Relaxed structures: VCr2

In VCr2, every Cr atom was replaced by Mn or Fe. Each began in the structure of VCr2, and the atoms and the lattice relaxed within its symmetry.

VCr2 (I4/mmm), relaxed in BLYP (VASP):
{"group": "I4/mmm", "cell": {"a": 2.916, "c": 8.795}, "sites": [["Cr", "4e", 0, 0, 0.3296], ["V", "2a", 0, 0, 0]]}

VCr2 (I4/mmm), relaxed in TM (VASP):
{"group": "I4/mmm", "cell": {"a": 2.86, "c": 8.646}, "sites": [["Cr", "4e", 0, 0, 0.3287], ["V", "2a", 0, 0, 0]]}

VCr2 (I4/mmm), relaxed in revTPSS (VASP):
{"group": "I4/mmm", "cell": {"a": 2.85, "c": 8.605}, "sites": [["Cr", "4e", 0, 0, 0.329], ["V", "2a", 0, 0, 0]]}

VCr2 (I4/mmm), relaxed in HSE06 (our DFT code):
{"group": "I4/mmm", "cell": {"a": 2.846, "c": 8.627}, "sites": [["Cr", "4e", 0, 0, 0.3279], ["V", "2a", 0, 0, 0]]}

VMn2 (I4/mmm), relaxed in BLYP (VASP):
{"group": "I4/mmm", "cell": {"a": 2.878, "c": 8.637}, "sites": [["Mn", "4e", 0, 0, 0.3361], ["V", "2a", 0, 0, 0]]}

VMn2 (I4/mmm), relaxed in revTPSS (VASP):
{"group": "I4/mmm", "cell": {"a": 2.807, "c": 8.413}, "sites": [["Mn", "4e", 0, 0, 0.3347], ["V", "2a", 0, 0, 0]]}

VMn2 (I4/mmm), relaxed in HSE06 (our DFT code):
{"group": "I4/mmm", "cell": {"a": 2.815, "c": 8.462}, "sites": [["Mn", "4e", 0, 0, 0.3329], ["V", "2a", 0, 0, 0]]}

VFe2 (I4/mmm), spin-polarized, relaxed in BLYP (VASP) (doubtful):
{"group": "I4/mmm", "cell": {"a": 2.961, "c": 8.505}, "sites": [["Fe", "4e", 0, 0, 0.3346], ["V", "2a", 0, 0, 0]]}

VFe2 (I4/mmm), spin-polarized, relaxed in TM (VASP) (doubtful):
{"group": "I4/mmm", "cell": {"a": 2.9, "c": 8.357}, "sites": [["Fe", "4e", 0, 0, 0.3332], ["V", "2a", 0, 0, 0]]}

VFe2 (I4/mmm), spin-polarized, relaxed in revTPSS (VASP) (doubtful):
{"group": "I4/mmm", "cell": {"a": 2.889, "c": 8.31}, "sites": [["Fe", "4e", 0, 0, 0.3336], ["V", "2a", 0, 0, 0]]}

VFe2 (I4/mmm), spin-polarized, relaxed in LDA (CP2K) (doubtful):
{"group": "I4/mmm", "cell": {"a": 2.858, "c": 8.202}, "sites": [["Fe", "4e", 0, 0, 0.3345], ["V", "2a", 0, 0, 0]]}
